Trigonal LiSnTeSe from first principles

This crystal was built from AgSnTeSe (R3m; itself made from AgSnSe2 by substitution) by replacing Ag by Li.

Quantum ESPRESSO relaxed the cell in PBE, with GBRV 1.5 ultrasoft PBE pseudopotentials, cutoffs of 60 Ry for the orbitals and 480 Ry for the density, and Gaussian smearing of 0.1 eV. A copy was also relaxed with the machine-learned potential PET-OMat-S.

Computing times, on virtual CPUs of a shared server
Method | k-points | One run
PBE (Quantum ESPRESSO) | 10×10×10 | 1.7 min on 6 CPUs
PET-OMat-S | n/a | under 1 s on 1 CPU
One run is the wall time to compute the 4-atom cell from scratch, at fixed geometry with those k-points, plus any analysis of its bands, orbitals and charges, which differs between methods.

The density of states is a broadened average over interpolated bands, and can be 20% or more from the value at the Fermi level itself. The Fermi velocity is from interpolated bands, which at times puts it 10 to 20% too low.

The crystal is trigonal (R3m). Its primitive cell in POSCAR format:
LiSnTeSe
1.0
2.066 3.5785 0
-2.066 3.5785 0
0 -2.3857 6.8236
Se Li Sn Te
1 1 1 1
Direct
0.2569 0.2569 0.7706
0.9894 0.9894 0.9682
0.5054 0.5054 0.5161
0.7484 0.7484 0.2451

Property | PBE | PET-OMat-S
Formation energy (eV/atom) | −0.584 | −0.595
Volume per atom (Å³) | 25.22 | 25.39
Bulk modulus (GPa) | n/a | 33
Density of states at E_F (states/eV per atom) | 0.33 | n/a
Highest phonon at Γ (cm⁻¹) | n/a | 232
Mean Fermi velocity (10⁵ m/s) | 6.1 | n/a

It has no band gap in PBE, and the states at the Fermi level are mainly Te p, Se p and Sn s.

At 0 K, local-orbital PBE in the program CP2K finds no imaginary vibration at the zone centre.